Relaxed structures: In2GaAlSb4

In In2GaAlSb4, every Sb atom was replaced by N or As. Each began in the structure of In2GaAlSb4, and the atoms and the lattice relaxed within its symmetry.

In2GaAlSb4 (P-42m), relaxed in PBEsol (VASP):
{"group": "P-42m", "cell": {"a": 6.321, "c": 6.341}, "sites": [["Al", "1d", 0.5, 0.5, 0], ["Ga", "1a", 0, 0, 0], ["In", "2f", 0, 0.5, 0.5], ["Sb", "4n", 0.2491, 0.2491, 0.2335]]}

In2GaAlSb4 (P-42m), relaxed in LDA (GPAW):
{"group": "P-42m", "cell": {"a": 6.246, "c": 6.258}, "sites": [["Al", "1d", 0.5, 0.5, 0], ["Ga", "1a", 0, 0, 0], ["In", "2f", 0, 0.5, 0.5], ["Sb", "4n", 0.2491, 0.2491, 0.234]]}

In2GaAlSb4 (P-42m), relaxed in r2SCAN+rVV10 (VASP):
{"group": "P-42m", "cell": {"a": 6.322, "c": 6.351}, "sites": [["Al", "1d", 0.5, 0.5, 0], ["Ga", "1a", 0, 0, 0], ["In", "2f", 0, 0.5, 0.5], ["Sb", "4n", 0.2493, 0.2493, 0.2331]]}

In2GaAlN4 (P-42m), relaxed in PBEsol (VASP):
{"group": "P-42m", "cell": {"a": 4.687, "c": 4.748}, "sites": [["Al", "1d", 0.5, 0.5, 0], ["Ga", "1a", 0, 0, 0], ["In", "2f", 0, 0.5, 0.5], ["N", "4n", 0.2552, 0.2552, 0.215]]}

In2GaAlN4 (P-42m), relaxed in LDA (GPAW):
{"group": "P-42m", "cell": {"a": 4.658, "c": 4.707}, "sites": [["Al", "1d", 0.5, 0.5, 0], ["Ga", "1a", 0, 0, 0], ["In", "2f", 0, 0.5, 0.5], ["N", "4n", 0.2569, 0.2569, 0.2183]]}

In2GaAlAs4 (P-42m), relaxed in PBEsol (VASP):
{"group": "P-42m", "cell": {"a": 5.868, "c": 5.893}, "sites": [["Al", "1d", 0.5, 0.5, 0], ["As", "4n", 0.25, 0.25, 0.2299], ["Ga", "1a", 0, 0, 0], ["In", "2f", 0, 0.5, 0.5]]}

In2GaAlAs4 (P-42m), relaxed in LDA (GPAW):
{"group": "P-42m", "cell": {"a": 5.816, "c": 5.833}, "sites": [["Al", "1d", 0.5, 0.5, 0], ["As", "4n", 0.2504, 0.2504, 0.2311], ["Ga", "1a", 0, 0, 0], ["In", "2f", 0, 0.5, 0.5]]}

In2GaAlAs4 (P-42m), relaxed in r2SCAN+rVV10 (VASP):
{"group": "P-42m", "cell": {"a": 5.861, "c": 5.886}, "sites": [["Al", "1d", 0.5, 0.5, 0], ["As", "4n", 0.2504, 0.2504, 0.2292], ["Ga", "1a", 0, 0, 0], ["In", "2f", 0, 0.5, 0.5]]}

In2GaAlAs4 (P-42m), held on the lattice of In2GaAlSb4, relaxed in PBEsol (VASP):
{"group": "P-42m", "cell": {"a": 6.321, "c": 6.341}, "sites": [["Al", "1d", 0.5, 0.5, 0], ["As", "4n", 0.251, 0.251, 0.2326], ["Ga", "1a", 0, 0, 0], ["In", "2f", 0, 0.5, 0.5]]}

In2GaAlAs4 (P-42m), held on the lattice of In2GaAlSb4, relaxed in LDA (GPAW):
{"group": "P-42m", "cell": {"a": 6.246, "c": 6.259}, "sites": [["Al", "1d", 0.5, 0.5, 0], ["As", "4n", 0.2507, 0.2507, 0.2336], ["Ga", "1a", 0, 0, 0], ["In", "2f", 0, 0.5, 0.5]]}
